Monoclinic GaSbO4 from first principles

GaSbO4 was built from GaTaO4 (P2/c) by replacing Ta by Sb.

r2SCAN: meta-GGA DFT (VASP), gave the structure
HSE06: hybrid DFT (VASP), at the r2SCAN geometry
PBEsol: plane-wave DFT (VASP), relaxed for itself
PET-OMAD-S: machine-learned potential, relaxed for itself

Computing times, on virtual CPUs of a shared Intel Xeon server
Method | k-points | One run
r2SCAN (VASP) | 6×5×5 | 5 min on 1 CPU
PBEsol (VASP) | 6×5×5 | 2.3 min on 1 CPU
LAK (VASP) | 6×5×5 | 4 min on 2 CPUs
SCAN+rVV10 (VASP) | 6×5×5 | 3.6 min on 2 CPUs
HSE06 (VASP) | 3×3×3 | 5.1 min on 8 CPUs
RS-DDH (VASP) | 3×3×3 | 5.3 min on 8 CPUs
HSE06+BSE (VASP) | 6×5×5 | 13 min on 16 CPUs
PET-OMAD-S | n/a | under 1 s on 1 CPU
One run is the wall time to compute the 12-atom cell from scratch, at fixed geometry with those k-points, plus any analysis of its bands, orbitals and charges, which differs between methods. One run of RS-DDH (VASP) leaves out the run for its permittivity. The time of a method with +BSE in its name includes its semilocal bands and screening, but not the run whose gap it borrows.

Spin-orbit coupling is left out of the properties listed below, though the crystal holds Sb. Optical values are for the mean permittivity over polarisations, from direct transitions, broadened by 0.1 eV or more, and lack excitons, local fields and phonons. They have a k-mesh of their own (10×8×8), which can leave them a few per cent off. For HSE06 they come from the transitions of r2SCAN, all moved by the difference between the direct gaps, which can jump by a few tenths of an eV where that gap changes its k-point or its bands. The onset of absorption is not the band gap. In tests on known crystals, it was typically 23% too low in PBEsol and 8% too low in r2SCAN, but 9% too high with the hybrid HSE06. In tests on transparent crystals, the index at 589 nm was typically 11% too high in PBEsol and 6% too high in r2SCAN, and 3 or 4% off with the hybrid HSE06. In tests on known crystals, the index and extinction at 193 nm were typically 0.1 off, and at times 0.6. A method whose gap is too narrow can find absorption in a crystal that is really transparent at that wavelength.

The crystal is monoclinic, P2/c (No. 13), with a = 4.550 Å, b = 5.558 Å, c = 5.029 Å, β = 90.7°. Its sites are O 4g (0.230, 0.110, 0.078), 4g (0.269, 0.610, 0.080); Ga 2e (0, 0.154, 3/4); Sb 2f (1/2, 0.332, 1/4). Ga has 6 O at 1.96 to 2.00 Å; Sb has 6 O at 1.94 to 2.05 Å.

At 0 K, PET-OMAD-S finds no imaginary vibration in a supercell of 48 atoms.

Property | r2SCAN | HSE06 | PBEsol | PET-OMAD-S
Band gap (eV) | 2.11 | 3.23 | 1.28 | n/a
Formation energy (eV/atom) | −1.839 | n/a | −1.707 | n/a
Volume per atom (Å³) | 10.60 | n/a | 10.67 | 10.68
Onset of strong absorption (10 per μm), in eV | 4.35 | 5.11 | 3.58 | n/a
Reflectance at 589 nm (%) | 12.5 | 10.4 | 15.8 | n/a
Refractive index at 589 nm | 2.10 | 1.95 | 2.31 | n/a
Extinction coefficient at 193 nm | 0.47 | 0.39 | 0.54 | n/a

In r2SCAN the gap is nearly direct; the valence edge is mainly O p; the conduction edge is mainly Sb s, O s and Ga s. Excitons were added by the Bethe-Salpeter equation (HSE06+BSE, in VASP), on r2SCAN bands moved rigidly to the gap of HSE06. The equation's k-mesh and limited bands can put its refractive index 5% off, or 10% near the absorption edge. HSE06's gap is often 1 to 3 eV too narrow in a wide-gap crystal, and about 1 eV in a thin film, which puts the excitons too low by as much, and an index up to 15% too high. In HSE06+BSE, the mean refractive index at 589 nm is 2.11.

A sample of this composition has been made, with a cell that fits P42/mnm (quoted by Hiroi, 2015).